Orthorhombic Ni5AgIn6 from first principles

The starting structure is that of NiIn (P6/mmm), with 1/6 of the Ni replaced by Ag in one ordered arrangement.

Method
PBE: plane-wave DFT (VASP), gave the structure
MACE-MPA-0: machine-learned potential, relaxed for itself

Computing times, on virtual CPUs of a shared server
Method | k-points | One run
PBE (VASP) | 7×5×3 | 2.6 min on 2 CPUs
revTPSS (VASP) | 7×5×3 | 2.7 min on 12 CPUs
MACE-MPA-0 | n/a | under 1 s on 1 CPU
One run is the wall time to compute the 12-atom cell from scratch, at fixed geometry with those k-points, plus any analysis of its bands, orbitals and charges, which differs between methods.

The density of states is a broadened average over interpolated bands, and can be 20% or more from the value at the Fermi level itself. The properties listed below are for a state with no moment on Ni.

Properties
Property | Method and value
Formation energy (eV/atom) | PBE gives −0.142, MACE-MPA-0 gives −0.131
Bulk modulus (GPa) | MACE-MPA-0 gives 86
Density of states within 0.4 eV of E_F (states/eV per atom) | PBE gives 0.53

Stability
At 0 K, MACE-MPA-0 finds no imaginary vibration in a supercell of 48 atoms.

Structure
Orthorhombic, Pmmm (No. 47), with a = 4.427 Å, b = 5.481 Å, c = 9.172 Å
Ni 4u (0, 0.258, 0.244), 1e (0, 1/2, 0)
Ag 1c (0, 0, 1/2)
In 2t (1/2, 1/2, 0.167), 1a (0, 0, 0), 2s (1/2, 0, 0.304), 1g (0, 1/2, 1/2)